Crystal record: AgNbSe3 (Cmcm)

The starting structure is a calculated one from the Alexandria database (agm002239482).

How was it computed?
Our DFT code relaxed the cell in r2SCAN, with our DFT code's soft PAW datasets, plane waves to 500 eV, Gaussian smearing of 0.1 eV. A copy was also relaxed with PBEsol (our DFT code) and the machine-learned potential PET-OMAD-S.

Computing times, on virtual CPUs of a shared Intel Xeon server
Method | k-points | One run
r2SCAN (our DFT code) | 10×10×4 | 2.3 min on 2 CPUs
r2SCAN (VASP) | 10×10×4 | not given
PBEsol (our DFT code) | 10×10×4 | 2.5 min on 1 CPU
r2SCAN+SOC (our DFT code) | 10×10×4 | 2.6 min on 6 CPUs
HSE06 (our DFT code) | 10×10×4 | 2.2 min on 16 CPUs
PET-OMAD-S | n/a | under 1 s on 1 CPU
PBEsol+DMFT (w2dynamics) | 10×10×4 | not given
One run is the wall time to compute the 10-atom cell from scratch, at fixed geometry with those k-points, plus any analysis of its bands, orbitals and charges, which differs between methods. DMFT's k-points and times are for primitive cells, which can have fewer atoms, and one run covers its bands and all the iterations of its loop.

The density of states is a broadened average over interpolated bands, and can be 20% or more from the value at the Fermi level itself.

Where are the atoms?
data_AgNbSe3
_symmetry_space_group_name_H-M 'Cmcm'
_symmetry_Int_Tables_number 63
_cell_length_a 3.546
_cell_length_b 14.695
_cell_length_c 8.226
_cell_angle_alpha 90
_cell_angle_beta 90
_cell_angle_gamma 90
loop_
_atom_site_label
_atom_site_fract_x
_atom_site_fract_y
_atom_site_fract_z
Se1 0 0.1008 0.25
Se2 0 0.3291 0.0691
Nb1 0 0.7374 0.25
Ag1 0 0 0

What does the calculation predict?
Property | Method and value
Formation energy (eV/atom) | r2SCAN gives −0.644, PBEsol gives −0.572, PET-OMAD-S gives −0.555
Volume per atom (Å³) | r2SCAN gives 21.43, PBEsol gives 20.46, PET-OMAD-S gives 20.54
Bulk modulus (GPa) | PBEsol gives 80
Density of states at E_F (states/eV per atom) | r2SCAN gives 0.07, PBEsol gives 0.14
Shear modulus (GPa) | PBEsol gives 32
Debye temperature from elasticity (K) | PBEsol gives 257
Highest phonon at Γ (cm⁻¹) | PBEsol gives 269, PET-OMAD-S gives 261

It has no band gap in r2SCAN, and the states at the Fermi level are mainly Se p and Nb d. Dynamical mean-field theory (PBEsol+DMFT in w2dynamics; U = 3 eV and J = 0.48 eV on Nb d; a static U of 3 eV on Se p) describes the paramagnet at 600 K. Such results depend on U and J, and some true Mott insulators stay metals. The paramagnet is a Fermi liquid. It has a mass enhancement of 1.0 and no large unscreened d moment.

What is known of its stability?
At 0 K, PBEsol finds no imaginary vibration at the zone centre, though PET-OMAD-S finds almost no stiffness against one strain.